Relaxed structures from a DFT study of Ce on Zr's site in ZrO2 (P21/c)

They can include metastable forms and reference structures, such as a clean host or a free molecule. Learned potentials proposed many of the starting structures, and made any amorphous part.

A periodic cell (CeO48Zr23), relaxed in r2SCAN:
72
Lattice="6.0144 -5.2253 -5.2696 6.0144 5.2253 -5.2696 3.4302 0 10.5104" pbc="T T T"
O 8.517 0.859 -7.083
Zr 10.25 -0.216 -6.801
Zr 7.341 -2.812 -6.393
Zr 7.342 2.386 -6.383
O 9.087 -1.73 -6.11
O 10.927 1.258 -5.377
O 6.26 -1.264 -5.159
O 11.42 -1.266 -5.164
O 6.189 3.883 -5.236
O 8.118 -3.396 -4.486
O 8.093 1.759 -4.448
Zr 9.854 -2.373 -4.179
Zr 9.87 2.793 -4.176
Zr 12.074 0.216 -3.754
Zr 6.918 0.217 -3.748
O 8.664 -0.853 -3.469
O 5.335 1.322 -2.758
O 10.496 1.337 -2.756
O 5.292 -3.833 -2.699
O 5.837 -1.333 -2.525
O 10.98 -1.34 -2.536
O 5.764 3.818 -2.503
O 2.506 0.867 -1.804
O 7.671 0.872 -1.825
O 12.817 0.864 -1.837
O 7.722 -4.325 -1.746
Zr 14.542 -0.228 -1.57
Zr 4.249 -0.222 -1.534
Zr 9.403 -0.217 -1.543
Zr 6.485 -2.819 -1.1
Zr 6.485 2.372 -1.104
O 3.055 -1.734 -0.807
O 8.219 -1.73 -0.827
O 8.221 3.483 -0.834
O 4.91 1.263 -0.121
O 10.065 1.27 -0.133
O 5.398 -1.273 0.103
O 10.545 -1.266 0.093
O 7.221 -3.458 0.832
O 7.237 1.739 0.812
O 12.392 1.746 0.802
Zr 8.969 -2.388 1.087
Zr 8.974 2.823 1.082
Ce 0.932 0.172 1.522
Zr 6.055 0.214 1.525
Zr 11.209 0.22 1.499
O 7.795 -0.863 1.798
O 12.948 -0.858 1.769
O 7.791 4.355 1.787
O 2.761 -0.895 1.857
O 9.632 -3.881 2.483
O 4.484 1.347 2.508
O 9.629 1.345 2.492
O 10.116 -1.339 2.717
O 10.119 3.877 2.708
O 5.026 -1.355 2.752
O 6.807 0.875 3.439
Zr 8.538 -0.216 3.716
Zr 3.436 -0.232 3.767
Zr 5.611 2.395 4.14
Zr 5.64 -2.84 4.15
O 7.354 -1.728 4.435
O 7.315 3.489 4.418
O 9.159 -3.917 5.063
O 9.198 1.255 5.127
O 4.053 1.267 5.15
O 4.542 -1.274 5.369
O 6.364 1.733 6.067
Zr 8.11 -2.38 6.348
Zr 8.076 2.802 6.335
Zr 5.185 0.211 6.786
O 6.923 -0.874 7.068

A periodic cell (CeO48Zr23, charge +2), relaxed in r2SCAN:
72
Lattice="6.0144 -5.2253 -5.2696 6.0144 5.2253 -5.2696 3.4302 0 10.5104" pbc="T T T"
O 8.481 0.802 -7.057
Zr 10.181 -0.269 -6.756
Zr 7.334 2.371 -6.407
O 9.008 -1.872 -5.934
O 10.899 1.268 -5.399
O 6.149 3.846 -5.258
O 6.301 -1.299 -5.171
O 11.397 -1.266 -5.158
O 8.045 1.826 -4.434
Zr 9.847 2.777 -4.203
Zr 9.927 -2.347 -4.075
Zr 6.924 0.226 -3.764
Zr 12.091 0.237 -3.795
O 8.729 -0.755 -3.522
O 7.99 -3.239 -3.258
O 10.534 1.344 -2.775
O 5.302 -3.9 -2.685
O 5.317 1.321 -2.748
O 5.794 -1.3 -2.556
O 10.997 -1.334 -2.54
O 5.739 3.821 -2.494
O 7.937 -4.067 -2.007
O 7.678 0.913 -1.855
O 12.903 0.946 -1.938
O 2.445 0.862 -1.731
Zr 9.398 -0.182 -1.561
Zr 14.535 -0.242 -1.606
Zr 4.201 -0.202 -1.533
Zr 6.415 -2.737 -1.153
Zr 6.474 2.361 -1.113
O 8.168 -1.663 -0.858
O 8.172 3.616 -0.876
O 3.047 -1.761 -0.835
O 10.091 1.287 -0.159
O 4.879 1.276 -0.095
O 5.394 -1.285 0.067
O 10.519 -1.276 0.07
O 7.295 -3.6 0.6
O 7.266 1.713 0.749
O 12.473 1.649 0.758
Zr 8.938 -2.4 1.002
Zr 8.972 2.824 1.055
Ce 0.871 0.021 1.484
Zr 6.082 0.21 1.49
Zr 11.207 0.206 1.475
O 7.747 -0.94 1.799
O 2.815 -0.788 1.768
O 7.76 4.294 1.812
O 12.872 -0.973 1.877
O 9.61 -3.876 2.426
O 4.547 1.34 2.512
O 9.639 1.339 2.454
O 5.042 -1.366 2.739
O 10.079 -1.331 2.659
O 10.101 3.874 2.697
O 6.847 0.907 3.393
Zr 3.563 -0.273 3.731
Zr 8.521 -0.211 3.701
Zr 10.689 -2.745 3.976
Zr 5.682 -2.861 4.139
Zr 5.627 2.395 4.143
O 7.371 -1.716 4.471
O 7.269 3.558 4.471
O 9.332 -3.916 5.083
O 4.072 1.236 5.112
O 9.191 1.231 5.115
O 4.561 -1.301 5.355
O 6.363 1.684 6.052
Zr 8.037 2.76 6.344
Zr 8.125 -2.383 6.353
Zr 5.171 0.184 6.784
O 6.89 -0.906 7.084

A periodic cell (CeO48Zr23, charge -2), relaxed in r2SCAN:
72
Lattice="6.0144 -5.2253 -5.2696 6.0144 5.2253 -5.2696 3.4302 0 10.5104" pbc="T T T"
O 8.487 0.823 -7.064
Zr 10.254 -0.217 -6.814
Zr 7.338 -2.827 -6.393
Zr 7.32 2.376 -6.389
O 9.105 -1.751 -6.154
O 10.92 1.241 -5.373
O 6.163 3.838 -5.267
O 6.26 -1.259 -5.17
O 11.425 -1.267 -5.168
O 8.099 -3.31 -4.479
O 8.069 1.788 -4.431
Zr 9.849 -2.373 -4.192
Zr 9.877 2.803 -4.175
Zr 6.912 0.215 -3.755
Zr 12.072 0.214 -3.753
O 8.688 -0.813 -3.497
O 5.327 1.299 -2.767
O 10.487 1.337 -2.761
O 5.247 -3.812 -2.682
O 5.856 -1.344 -2.542
O 10.985 -1.345 -2.546
O 5.731 3.773 -2.494
O 2.502 0.839 -1.797
O 7.652 0.836 -1.807
O 12.787 0.823 -1.813
O 7.71 -4.364 -1.677
Zr 14.547 -0.236 -1.576
Zr 4.247 -0.242 -1.546
Zr 9.409 -0.226 -1.546
Zr 6.488 -2.846 -1.105
Zr 6.483 2.358 -1.107
O 8.234 -1.758 -0.851
O 8.234 3.434 -0.862
O 3.061 -1.766 -0.839
O 4.898 1.253 -0.129
O 10.035 1.259 -0.133
O 5.407 -1.28 0.083
O 10.548 -1.269 0.086
O 7.21 1.763 0.836
O 12.357 1.777 0.822
O 7.195 -3.426 0.868
Zr 8.972 -2.393 1.086
Zr 8.97 2.822 1.079
Ce 0.926 0.158 1.498
Zr 6.043 0.203 1.525
Zr 11.194 0.219 1.493
O 12.956 -0.828 1.734
O 2.852 -0.858 1.826
O 7.817 -0.831 1.764
O 7.816 4.39 1.751
O 9.632 -3.884 2.475
O 9.611 1.342 2.495
O 4.477 1.358 2.499
O 5.084 -1.371 2.74
O 10.125 -1.35 2.707
O 10.147 3.868 2.69
O 6.779 0.833 3.46
Zr 3.436 -0.24 3.747
Zr 8.53 -0.232 3.706
Zr 5.629 -2.85 4.144
Zr 5.603 2.383 4.135
O 7.365 -1.761 4.405
O 7.311 3.453 4.386
O 9.113 -3.908 5.046
O 9.179 1.232 5.127
O 4.039 1.262 5.15
O 4.54 -1.278 5.359
O 6.338 1.756 6.084
Zr 8.106 -2.394 6.337
Zr 8.066 2.796 6.331
Zr 5.175 0.206 6.775
O 6.941 -0.853 7.036

A periodic cell (CeO48Zr23, charge -1, atomic moments summing to 0.9 μB), relaxed in r2SCAN:
72
Lattice="6.0144 -5.2253 -5.2696 6.0144 5.2253 -5.2696 3.4302 0 10.5104" pbc="T T T"
O 8.501 0.841 -7.072
Zr 10.263 -0.209 -6.808
Zr 7.355 -2.811 -6.385
Zr 7.337 2.388 -6.382
O 9.101 -1.722 -6.134
O 10.929 1.247 -5.361
O 6.152 3.831 -5.291
O 6.264 -1.256 -5.165
O 11.43 -1.263 -5.157
O 8.124 -3.317 -4.498
O 8.081 1.775 -4.441
Zr 9.846 -2.368 -4.19
Zr 9.875 2.801 -4.17
Zr 6.919 0.218 -3.751
Zr 12.071 0.218 -3.748
O 8.683 -0.819 -3.478
O 5.33 1.3 -2.766
O 5.234 -3.799 -2.664
O 10.492 1.343 -2.744
O 5.854 -1.329 -2.53
O 10.977 -1.335 -2.532
O 5.72 3.77 -2.482
O 12.802 0.849 -1.823
O 2.512 0.861 -1.808
O 7.664 0.864 -1.815
O 7.726 -4.338 -1.664
Zr 14.546 -0.226 -1.569
Zr 4.253 -0.233 -1.537
Zr 9.4 -0.216 -1.541
Zr 6.487 -2.837 -1.102
Zr 6.476 2.369 -1.106
O 3.058 -1.742 -0.817
O 8.226 -1.733 -0.83
O 8.225 3.457 -0.839
O 4.908 1.258 -0.122
O 10.059 1.267 -0.127
O 5.405 -1.273 0.098
O 10.546 -1.263 0.096
O 7.227 1.747 0.825
O 12.379 1.762 0.815
O 7.208 -3.435 0.865
Zr 8.969 -2.39 1.086
Zr 8.968 2.823 1.077
Ce 0.927 0.156 1.507
Zr 6.048 0.209 1.528
Zr 11.212 0.221 1.504
O 7.807 -0.846 1.785
O 12.946 -0.847 1.75
O 7.799 4.366 1.777
O 2.852 -0.896 1.867
O 9.641 -3.884 2.472
O 9.621 1.348 2.494
O 4.487 1.353 2.51
O 10.115 -1.341 2.714
O 10.132 3.876 2.69
O 5.081 -1.36 2.763
O 6.805 0.869 3.445
Zr 8.536 -0.222 3.715
Zr 3.426 -0.231 3.757
Zr 5.607 2.396 4.138
Zr 5.644 -2.839 4.154
O 7.358 -1.731 4.432
O 7.292 3.49 4.408
O 9.13 -3.893 5.021
O 9.191 1.238 5.124
O 4.058 1.269 5.155
O 4.537 -1.272 5.365
O 6.362 1.735 6.067
Zr 8.126 -2.394 6.35
Zr 8.076 2.802 6.333
Zr 5.19 0.208 6.783
O 6.934 -0.873 7.058

A periodic cell (CeO96Zr47), relaxed in r2SCAN:
144
Lattice="-4.2916 10.4506 -5.2504 -4.2916 -10.4506 -5.2504 -6.8758 0 10.5295" pbc="T T T"
Ce -7.652 0.176 -8.979
O -8.841 -1.405 -7.728
O -6.929 -4.355 -7.055
O -6.878 0.898 -6.974
Zr -10.372 -0.221 -6.747
Zr -8.117 -2.849 -6.335
Zr -8.123 2.401 -6.324
O -6.381 -1.738 -6.068
O -6.385 3.495 -6.055
O -4.572 -9.14 -5.431
O -4.53 -3.951 -5.368
O -4.537 6.474 -5.365
O -9.694 1.257 -5.328
O -4.518 1.271 -5.349
O -9.209 -1.272 -5.115
O -7.363 -3.486 -4.42
O -7.377 1.761 -4.394
O -7.384 6.96 -4.429
Zr -5.668 8.025 -4.153
Zr -5.631 -7.612 -4.149
Zr -10.779 -2.395 -4.128
Zr -5.629 -2.394 -4.149
Zr -5.63 2.834 -4.142
Zr -8.547 -5.012 -3.716
Zr -3.385 -5.006 -3.727
Zr -8.546 0.215 -3.708
Zr -3.391 0.227 -3.722
Zr -8.553 5.434 -3.714
Zr -3.388 5.44 -3.73
O -6.81 -6.094 -3.439
O -11.96 -0.871 -3.419
O -6.811 -0.87 -3.44
O -6.812 4.359 -3.436
O -5.025 -9.063 -2.675
O -10.115 -3.883 -2.725
O -4.971 -3.88 -2.741
O -10.123 1.341 -2.714
O -4.974 1.345 -2.732
O -4.97 6.542 -2.742
O -4.471 -6.558 -2.51
O -9.637 -1.347 -2.491
O -4.492 -1.344 -2.514
O -9.629 3.874 -2.5
O -4.484 3.876 -2.51
O -7.793 -4.364 -1.795
O -2.641 -4.354 -1.805
O -12.952 0.863 -1.774
O -7.798 0.858 -1.784
O -2.651 0.871 -1.81
O -7.795 6.093 -1.793
Zr -6.057 -5.451 -1.518
Zr -11.211 -0.22 -1.499
Zr -6.058 -0.219 -1.517
Zr -6.059 5.002 -1.518
Zr -8.964 -2.833 -1.093
Zr -3.841 -2.835 -1.109
Zr -8.971 2.388 -1.085
Zr -3.825 2.397 -1.095
Zr -8.975 7.619 -1.086
O -7.236 -6.978 -0.809
O -12.407 -1.728 -0.776
O -7.236 -1.749 -0.813
O -2.139 -1.735 -0.823
O -7.238 3.474 -0.811
O -2.101 3.499 -0.817
O -7.25 8.706 -0.795
O -10.538 -3.964 -0.1
O -5.409 -3.966 -0.108
O -10.547 1.265 -0.09
O -5.397 1.266 -0.106
O -10.543 6.495 -0.092
O -5.399 6.489 -0.103
O -10.057 -6.497 0.129
O -4.916 -6.5 0.124
O -10.058 -1.274 0.132
O -4.919 -1.27 0.12
O -10.045 3.965 0.13
O -4.916 3.957 0.122
O -8.222 -8.709 0.839
O -8.222 -3.478 0.835
O -8.221 1.743 0.839
O -3.075 1.748 0.828
O -13.351 1.836 0.811
O -8.22 6.969 0.839
O -13.377 -3.468 0.854
Zr -6.488 -7.629 1.12
Zr -11.597 -2.43 1.121
Zr -6.486 -2.394 1.113
Zr -6.487 2.827 1.112
Zr -11.612 2.854 1.117
Zr -9.389 -5.014 1.537
Zr -9.399 0.216 1.549
Zr -4.253 0.216 1.528
Zr -9.395 5.448 1.548
O -7.657 -6.09 1.812
O -7.658 -0.864 1.817
O -2.517 -0.861 1.807
O -12.807 4.373 1.826
O -7.662 4.356 1.82
O -12.691 -0.886 1.876
O -10.967 -3.893 2.533
O -5.824 -3.881 2.523
O -10.968 1.348 2.543
O -5.827 1.344 2.521
O -10.971 6.572 2.536
O -10.491 9.105 2.747
O -10.492 -6.564 2.754
O -10.429 -1.358 2.782
O -5.339 -1.349 2.75
O -10.485 3.887 2.765
O -5.34 3.877 2.75
O -8.638 -4.359 3.458
O -8.646 0.868 3.47
O -3.521 0.851 3.466
O -8.64 6.092 3.469
Zr -6.902 -5.439 3.74
Zr -6.912 -0.219 3.741
Zr -6.911 5.001 3.741
Zr -12.073 -5.441 3.754
Zr -12.017 -0.229 3.793
Zr -12.074 5.003 3.753
Zr -9.827 -8.033 4.15
Zr -9.814 -2.842 4.176
Zr -9.826 2.398 4.175
Zr -4.683 2.392 4.162
Zr -9.837 7.61 4.168
O -8.075 -6.953 4.428
O -8.092 3.48 4.448
O -8.083 -1.749 4.454
O -6.253 1.267 5.148
O -11.001 9.108 5.318
O -10.927 -6.484 5.384
O -10.917 -1.269 5.398
O -5.765 -1.266 5.378
O -10.923 3.949 5.393
O -9.074 -3.481 6.098
O -9.075 1.744 6.096
Zr -7.339 -2.393 6.372
Zr -7.344 2.831 6.369
Zr -5.113 0.216 6.791
O -8.533 -0.868 7.074
O -8.528 4.357 7.08
O -6.678 1.345 7.763
Zr -7.798 -0.225 8.983

A periodic cell (CeO96Zr47, charge +2), relaxed in r2SCAN:
144
Lattice="-4.2916 10.4506 -5.2504 -4.2916 -10.4506 -5.2504 -6.8758 0 10.5295" pbc="T T T"
Ce -7.693 0.023 -9.008
O -9.258 1.355 -7.911
O -8.833 -1.404 -7.731
O -6.645 1.154 -7.215
O -6.926 -4.331 -7.061
Zr -10.391 -0.213 -6.737
Zr -8.125 -2.847 -6.326
Zr -8.169 2.495 -6.337
O -6.412 -1.609 -6.102
O -6.422 3.56 -6.037
O -4.532 -3.956 -5.372
O -4.499 1.24 -5.358
O -4.536 6.471 -5.363
O -9.697 1.282 -5.332
O -9.213 -1.263 -5.12
O -7.3 1.643 -4.565
O -7.339 -3.482 -4.452
O -7.396 6.925 -4.438
Zr -5.626 -2.378 -4.151
Zr -5.63 2.83 -4.161
Zr -5.713 7.991 -4.155
Zr -5.619 -7.607 -4.139
Zr -10.785 -2.379 -4.121
Zr -8.548 -5.003 -3.728
Zr -3.374 -4.992 -3.727
Zr -8.541 0.217 -3.721
Zr -3.387 0.228 -3.715
Zr -8.571 5.419 -3.688
Zr -3.401 5.439 -3.734
O -6.82 -6.105 -3.442
O -6.825 -0.895 -3.42
O -11.967 -0.848 -3.396
O -6.85 4.293 -3.406
O -10.116 -3.876 -2.73
O -4.978 -3.857 -2.745
O -10.124 1.335 -2.7
O -4.957 1.351 -2.737
O -4.981 6.544 -2.736
O -4.507 -6.516 -2.513
O -9.639 -1.336 -2.493
O -4.487 -1.327 -2.521
O -9.656 3.865 -2.473
O -4.478 3.886 -2.513
O -7.796 -4.34 -1.816
O -2.644 -4.338 -1.817
O -7.766 0.905 -1.831
O -2.613 0.896 -1.824
O -7.787 6.099 -1.801
O -13.003 0.858 -1.658
Zr -6.09 -5.425 -1.518
Zr -11.222 -0.206 -1.48
Zr -6.054 -0.215 -1.518
Zr -6.06 4.993 -1.515
Zr -8.962 -2.809 -1.099
Zr -3.859 -2.833 -1.116
Zr -8.964 2.382 -1.076
Zr -3.814 2.404 -1.101
Zr -8.981 7.605 -1.084
O -7.25 -6.951 -0.776
O -12.401 -1.748 -0.79
O -7.239 -1.732 -0.797
O -2.154 -1.729 -0.821
O -7.248 3.487 -0.788
O -2.063 3.491 -0.812
O -7.259 8.713 -0.783
O -12.441 3.362 -0.636
O -5.419 -3.973 -0.098
O -10.537 -3.947 -0.107
O -5.372 1.273 -0.108
O -10.546 6.474 -0.085
O -5.395 6.495 -0.101
O -10.572 1.282 -0.05
O -10.051 -6.479 0.119
O -4.914 -6.512 0.13
O -10.054 -1.266 0.126
O -4.914 -1.273 0.12
O -4.902 3.955 0.115
O -10.055 3.955 0.161
O -8.212 -3.492 0.84
O -8.206 1.73 0.83
O -3.02 1.717 0.808
O -8.222 6.981 0.849
O -8.234 -8.712 0.866
O -13.398 -3.429 0.871
Zr -6.505 -7.645 1.135
Zr -11.596 -2.446 1.096
Zr -6.472 -2.406 1.122
Zr -6.472 2.83 1.113
Zr -11.525 2.874 1.234
Zr -9.379 -5.006 1.526
Zr -9.355 0.203 1.54
Zr -4.245 0.217 1.523
Zr -9.372 5.461 1.552
O -7.638 -0.874 1.82
O -2.509 -0.873 1.821
O -12.623 -0.788 1.806
O -12.75 4.443 1.799
O -7.654 4.356 1.821
O -7.709 -6.161 1.902
O -13.467 1.988 2.094
O -10.954 -3.896 2.524
O -5.857 -3.919 2.549
O -5.814 1.34 2.518
O -10.954 6.577 2.541
O -10.895 1.34 2.564
O -10.521 -6.552 2.713
O -5.32 -1.367 2.749
O -5.325 3.88 2.742
O -10.408 -1.381 2.778
O -10.467 3.885 2.779
O -10.493 9.109 2.753
O -8.663 -4.431 3.501
O -8.625 0.844 3.482
O -3.507 0.876 3.46
O -8.636 6.08 3.48
Zr -12.094 -5.414 3.747
Zr -6.889 -0.226 3.745
Zr -6.889 5.01 3.729
Zr -6.937 -5.491 3.793
Zr -11.878 -0.275 3.776
Zr -12.083 5.029 3.757
Zr -9.901 -7.965 4.03
Zr -9.783 -2.871 4.185
Zr -9.794 2.387 4.191
Zr -4.685 2.399 4.166
Zr -9.827 7.599 4.155
O -8.06 -1.777 4.443
O -8.077 3.478 4.434
O -11.272 -9.132 5.136
O -6.246 1.269 5.145
O -11.033 9.081 5.3
O -10.884 -6.507 5.385
O -10.889 -1.295 5.392
O -5.759 -1.267 5.389
O -10.933 3.935 5.389
O -9.078 -3.464 6.105
O -9.069 1.745 6.093
Zr -7.356 2.843 6.337
Zr -7.329 -2.401 6.373
Zr -5.121 0.203 6.801
O -8.527 -0.874 7.083
O -8.536 4.375 7.068
O -6.696 1.357 7.743
Zr -7.806 -0.239 8.966

A periodic cell (CeO96Zr47, charge -1, atomic moments summing to 0.9 μB), relaxed in r2SCAN:
144
Lattice="-4.2916 10.4506 -5.2504 -4.2916 -10.4506 -5.2504 -6.8758 0 10.5295" pbc="T T T"
Ce -7.652 0.156 -8.994
O -8.887 -1.454 -7.709
O -6.931 -4.36 -7.057
O -6.872 0.898 -6.901
Zr -10.359 -0.214 -6.754
Zr -8.121 -2.855 -6.338
Zr -8.12 2.388 -6.327
O -6.38 -1.756 -6.07
O -6.381 3.499 -6.055
O -4.604 -9.114 -5.468
O -4.531 -3.948 -5.368
O -4.541 6.457 -5.368
O -9.697 1.255 -5.31
O -4.51 1.277 -5.341
O -9.208 -1.273 -5.11
O -7.366 -3.486 -4.41
O -7.391 1.785 -4.366
O -7.389 6.961 -4.43
Zr -5.632 -2.394 -4.152
Zr -5.671 8.024 -4.16
Zr -5.613 -7.622 -4.147
Zr -10.778 -2.391 -4.13
Zr -5.63 2.835 -4.143
Zr -8.54 -5.017 -3.716
Zr -3.384 -5.002 -3.728
Zr -8.55 0.22 -3.707
Zr -3.393 0.229 -3.724
Zr -8.55 5.433 -3.719
Zr -3.39 5.442 -3.735
O -6.804 -6.096 -3.439
O -11.953 -0.867 -3.419
O -6.811 -0.861 -3.447
O -6.808 4.367 -3.438
O -10.112 -3.882 -2.729
O -4.974 -3.879 -2.743
O -10.127 1.345 -2.704
O -4.98 1.343 -2.734
O -4.976 6.523 -2.749
O -5.088 -9.029 -2.634
O -4.454 -6.547 -2.513
O -9.639 -1.347 -2.489
O -4.495 -1.344 -2.518
O -9.624 3.877 -2.505
O -4.484 3.87 -2.511
O -7.793 -4.371 -1.792
O -2.642 -4.351 -1.804
O -7.804 0.849 -1.774
O -12.953 0.859 -1.772
O -2.656 0.87 -1.814
O -7.795 6.091 -1.792
Zr -6.051 -5.456 -1.523
Zr -11.215 -0.222 -1.492
Zr -6.057 -0.216 -1.52
Zr -6.058 5.004 -1.522
Zr -8.963 -2.836 -1.095
Zr -3.844 -2.834 -1.112
Zr -8.973 2.39 -1.084
Zr -3.821 2.397 -1.095
Zr -8.968 7.623 -1.086
O -7.231 -6.984 -0.815
O -7.232 -1.756 -0.822
O -12.405 -1.737 -0.785
O -2.17 -1.718 -0.826
O -7.234 3.468 -0.818
O -2.11 3.508 -0.818
O -7.25 8.707 -0.793
O -10.528 -3.974 -0.106
O -5.414 -3.968 -0.109
O -10.543 1.266 -0.086
O -5.4 1.267 -0.109
O -10.541 6.501 -0.093
O -5.401 6.488 -0.104
O -10.053 -6.498 0.128
O -4.917 -6.496 0.12
O -10.051 -1.276 0.129
O -4.925 -1.268 0.118
O -10.035 3.971 0.123
O -4.916 3.958 0.119
O -8.222 -8.699 0.844
O -8.224 -3.471 0.836
O -8.223 1.748 0.842
O -3.078 1.755 0.829
O -13.342 1.911 0.792
O -8.219 6.97 0.843
O -13.384 -3.463 0.852
Zr -6.484 -7.627 1.119
Zr -11.594 -2.424 1.127
Zr -6.486 -2.392 1.111
Zr -6.486 2.827 1.109
Zr -11.619 2.855 1.107
Zr -9.387 -5.014 1.538
Zr -4.25 0.218 1.526
Zr -9.396 5.447 1.548
Zr -9.405 0.214 1.554
O -7.647 -6.076 1.797
O -7.648 -0.853 1.808
O -2.524 -0.859 1.799
O -12.788 4.405 1.813
O -7.658 4.359 1.814
O -12.601 -0.889 1.893
O -10.966 -3.892 2.534
O -5.818 -3.877 2.518
O -5.828 1.349 2.516
O -10.96 1.358 2.549
O -10.967 6.579 2.537
O -5.337 -1.35 2.745
O -5.336 3.876 2.748
O -10.483 9.11 2.729
O -10.489 -6.56 2.752
O -10.372 -1.361 2.793
O -10.48 3.893 2.767
O -8.634 -4.352 3.455
O -3.536 0.838 3.472
O -8.636 0.873 3.47
O -8.64 6.084 3.47
Zr -6.895 -5.43 3.734
Zr -6.906 -0.216 3.738
Zr -6.909 5.001 3.738
Zr -12.072 -5.441 3.754
Zr -12.028 -0.226 3.79
Zr -12.075 5 3.751
Zr -9.82 -8.031 4.157
Zr -9.811 -2.838 4.176
Zr -9.827 2.399 4.175
Zr -4.677 2.391 4.159
Zr -9.845 7.616 4.165
O -8.056 -6.946 4.396
O -8.086 3.478 4.445
O -8.071 -1.748 4.452
O -6.248 1.271 5.143
O -11.036 9.057 5.262
O -10.927 -6.47 5.377
O -10.922 -1.266 5.4
O -5.757 -1.262 5.373
O -10.914 3.946 5.392
O -9.074 -3.469 6.102
O -9.067 1.744 6.097
Zr -7.334 -2.389 6.369
Zr -7.34 2.832 6.371
Zr -5.11 0.218 6.789
O -8.532 -0.865 7.071
O -8.525 4.359 7.077
O -6.675 1.345 7.752
Zr -7.795 -0.224 8.982

A periodic cell (CeO48Zr23, charge +2), relaxed in HSE06:
72
Lattice="6.0144 -5.2253 -5.2696 6.0144 5.2253 -5.2696 3.4302 0 10.5104" pbc="T T T"
O 8.495 0.814 -7.074
Zr 10.179 -0.266 -6.761
Zr 7.34 2.367 -6.405
O 8.997 -1.863 -5.924
O 10.908 1.274 -5.401
O 6.145 3.842 -5.251
O 6.287 -1.302 -5.167
O 11.38 -1.258 -5.149
O 8.064 1.794 -4.466
Zr 9.841 2.776 -4.211
Zr 9.925 -2.338 -4.076
Zr 6.927 0.225 -3.764
Zr 12.095 0.243 -3.79
O 8.717 -0.767 -3.498
O 7.993 -3.276 -3.255
O 5.327 1.319 -2.755
O 10.549 1.349 -2.78
O 5.314 -3.9 -2.682
O 5.785 -1.305 -2.552
O 10.98 -1.337 -2.533
O 5.735 3.819 -2.486
O 7.946 -4.049 -2.041
O 7.686 0.93 -1.874
O 12.905 0.948 -1.942
O 2.459 0.879 -1.752
Zr 9.392 -0.18 -1.565
Zr 14.531 -0.249 -1.611
Zr 4.198 -0.199 -1.541
Zr 6.416 -2.736 -1.147
Zr 6.483 2.361 -1.109
O 8.174 3.615 -0.855
O 3.04 -1.747 -0.825
O 8.156 -1.647 -0.836
O 10.105 1.284 -0.167
O 4.895 1.277 -0.102
O 5.382 -1.284 0.073
O 10.509 -1.276 0.076
O 7.293 -3.598 0.598
O 7.278 1.7 0.734
O 12.474 1.651 0.751
Zr 8.935 -2.394 0.999
Zr 8.97 2.826 1.052
Ce 0.859 0.014 1.496
Zr 6.087 0.212 1.493
Zr 11.215 0.209 1.476
O 7.741 -0.948 1.816
O 2.785 -0.823 1.793
O 7.752 4.285 1.825
O 12.873 -0.975 1.884
O 9.622 -3.874 2.419
O 9.653 1.342 2.447
O 4.56 1.341 2.5
O 5.03 -1.357 2.75
O 10.071 -1.327 2.665
O 10.091 3.877 2.7
O 6.853 0.913 3.384
Zr 3.554 -0.278 3.729
Zr 8.513 -0.212 3.698
Zr 10.691 -2.742 3.97
Zr 5.685 -2.859 4.142
Zr 5.63 2.393 4.142
O 7.367 -1.711 4.483
O 7.269 3.552 4.478
O 9.355 -3.921 5.079
O 4.082 1.236 5.099
O 9.199 1.229 5.109
O 4.548 -1.298 5.362
O 6.366 1.681 6.042
Zr 8.032 2.756 6.34
Zr 8.12 -2.379 6.353
Zr 5.174 0.187 6.783
O 6.887 -0.905 7.091

A periodic cell (CeO48Zr23), relaxed in HSE06:
72
Lattice="6.0144 -5.2253 -5.2696 6.0144 5.2253 -5.2696 3.4302 0 10.5104" pbc="T T T"
O 8.525 0.87 -7.096
Zr 10.246 -0.219 -6.804
Zr 7.348 -2.812 -6.391
Zr 7.345 2.386 -6.38
O 9.082 -1.719 -6.098
O 10.935 1.26 -5.383
O 6.25 -1.265 -5.152
O 11.409 -1.265 -5.156
O 6.184 3.887 -5.224
O 8.125 -3.409 -4.497
O 8.098 1.752 -4.46
Zr 9.849 -2.371 -4.183
Zr 9.864 2.798 -4.177
Zr 12.077 0.218 -3.75
Zr 6.92 0.219 -3.744
O 8.656 -0.861 -3.455
O 5.345 1.321 -2.765
O 10.505 1.338 -2.764
O 5.31 -3.84 -2.709
O 5.827 -1.334 -2.519
O 10.967 -1.34 -2.529
O 5.763 3.825 -2.5
O 7.724 -4.323 -1.765
O 2.515 0.876 -1.816
O 7.678 0.882 -1.835
O 12.824 0.873 -1.849
Zr 14.538 -0.228 -1.572
Zr 4.247 -0.223 -1.536
Zr 9.399 -0.217 -1.545
Zr 6.489 -2.821 -1.096
Zr 6.486 2.372 -1.102
O 3.045 -1.723 -0.794
O 8.213 -1.723 -0.816
O 8.213 3.491 -0.821
O 4.92 1.263 -0.126
O 10.075 1.271 -0.139
O 5.387 -1.275 0.109
O 10.535 -1.268 0.1
O 7.229 -3.468 0.818
O 7.242 1.73 0.799
O 12.399 1.738 0.789
Zr 8.965 -2.388 1.085
Zr 8.968 2.823 1.081
Ce 0.938 0.178 1.516
Zr 6.056 0.212 1.53
Zr 11.213 0.22 1.5
O 7.787 -0.872 1.81
O 12.941 -0.866 1.781
O 7.784 4.346 1.8
O 2.744 -0.899 1.865
O 9.644 -3.88 2.476
O 4.492 1.347 2.503
O 9.64 1.344 2.487
O 10.107 -1.338 2.724
O 10.108 3.878 2.716
O 5.014 -1.354 2.76
O 6.814 0.883 3.426
Zr 8.533 -0.218 3.713
Zr 3.433 -0.234 3.764
Zr 5.617 2.395 4.141
Zr 5.643 -2.839 4.151
O 7.349 -1.721 4.449
O 7.31 3.496 4.432
O 9.176 -3.921 5.062
O 4.065 1.267 5.142
O 9.208 1.254 5.119
O 4.528 -1.272 5.377
O 6.373 1.724 6.055
Zr 8.106 -2.382 6.345
Zr 8.073 2.803 6.335
Zr 5.189 0.213 6.79
O 6.917 -0.884 7.08
